Computed properties of MgSb2O6 (P-421m)

This crystal was modelled from MgSb2O6 (P42/mnm) by rearranging the Mg and Sb atoms into a pattern of space group P-421m.

How was it computed?
Structure relaxed by r2SCAN in the program VASP. Also run on that structure: the hybrid HSE06 (VASP). Relaxed separately: PBE (VASP).

Computing times, on virtual CPUs of a shared server
Method | k-points | One run
r2SCAN (VASP) | 5×5×2 | not given
r2SCAN (GPAW) | 5×5×2 | 16 min on 8 CPUs
PBE (VASP) | 5×5×2 | not given
HSE06 (VASP) | 3×3×1 | not given
One run is the wall time to compute the 18-atom cell from scratch, at fixed geometry with those k-points, plus any analysis of its bands, orbitals and charges, which differs between methods.

Where are the atoms?
data_MgSb2O6
_symmetry_space_group_name_H-M 'P-421m'
_symmetry_Int_Tables_number 113
_cell_length_a 4.688
_cell_length_b 4.688
_cell_length_c 9.427
_cell_angle_alpha 90
_cell_angle_beta 90
_cell_angle_gamma 90
loop_
_atom_site_label
_atom_site_fract_x
_atom_site_fract_y
_atom_site_fract_z
O1 0.1995 0.6995 0.2346
O2 0.3088 0.1912 0.0791
O3 0.2993 0.2007 0.4044
Mg1 0 0.5 0.4243
Sb1 0 0.5 0.0875
Sb2 0.5 0 0.2641

What does the calculation predict?
Property | r2SCAN | HSE06 | PBE
Band gap (eV) | 0.74 | 1.76 | 0.00
Formation energy (eV/atom) | −1.885 | n/a | −1.642
Volume per atom (Å³) | 11.51 | n/a | 12.01
Harmonic-mean electron mass (m_e) | 0.251 | n/a | n/a
Highest TO phonon at Γ (cm⁻¹) | n/a | n/a | 771

In r2SCAN the gap is direct; the valence edge is mainly O p; the conduction edge is mainly Sb s, O p and O s. In GPAW, r2SCAN gives a band gap of 0.85 eV.

What has been measured?
A sample of this composition has been made, with a cell that fits P-31m (Nikulin et al., 2017).

What is known of its stability?
At 0 K, PBE finds no imaginary vibration at the zone centre. In r2SCAN another ordering, of space group P42/mnm, lies 146 meV/atom lower.